Crystal record: La4Ag2O (I4/mmm)

This crystal was built from La4Cu2O (I4/mmm) by replacing Cu by Ag.

Structure relaxed by PBEsol in a DFT program. Relaxed separately: the hybrid HSE06, the machine-learned potential MACE-MPA-0 and r2SCAN.

Computing times, on virtual CPUs of a shared AMD EPYC server
Method | k-points | One run
PBEsol | 8×8×8 | 41 s on 1 CPU
r2SCAN | 8×8×8 | 50 s on 1 CPU
HSE12s | 7×7×7 | 49 s on 8 CPUs
HSE06 | 7×7×7 | 44 s on 8 CPUs
MACE-MPA-0 | n/a | under 1 s on 1 CPU
One run is the wall time to compute the 7-atom cell from scratch, at fixed geometry with those k-points, plus any analysis of its bands, orbitals and charges, which differs between methods.

HSE06 tends to make a metal's bands too wide and its moments too large, so a GGA is often nearer to measurement. The density of states is a broadened average over interpolated bands, and can be 20% or more from the value at the Fermi level itself.

The crystal is tetragonal, I4/mmm (No. 139), with a = 4.946 Å, c = 15.109 Å. Its sites are O 2a (0, 0, 0); Ag 4e (0, 0, 0.3703); La 4c (0, 1/2, 0), 4e (0, 0, 0.1782).

At 0 K, PBEsol finds an imaginary vibration in a supercell of 1512 atoms, which may only come from too few k-points, though HSE06 finds no imaginary vibration at the zone centre.

Property | PBEsol | HSE06 | MACE-MPA-0 | r2SCAN
Formation energy (eV/atom) | −0.905 | −0.937 | −0.944 | −0.986
Volume per atom (Å³) | 26.40 | 27.70 | 27.64 | 27.57
Bulk modulus (GPa) | 65 | 59 | 53 | n/a
Density of states at E_F (states/eV per atom) | 0.83 | 0.66 | n/a | 0.83
Shear modulus (GPa) | 20 | 20 | 18 | n/a
Debye temperature from elasticity (K) | 188 | 188 | 179 | n/a
Highest phonon at Γ (cm⁻¹) | 344 | 320 | 218 | n/a

It has no band gap in PBEsol, and the states at the Fermi level are mainly La d. It has none in HSE12s or HSE06 either.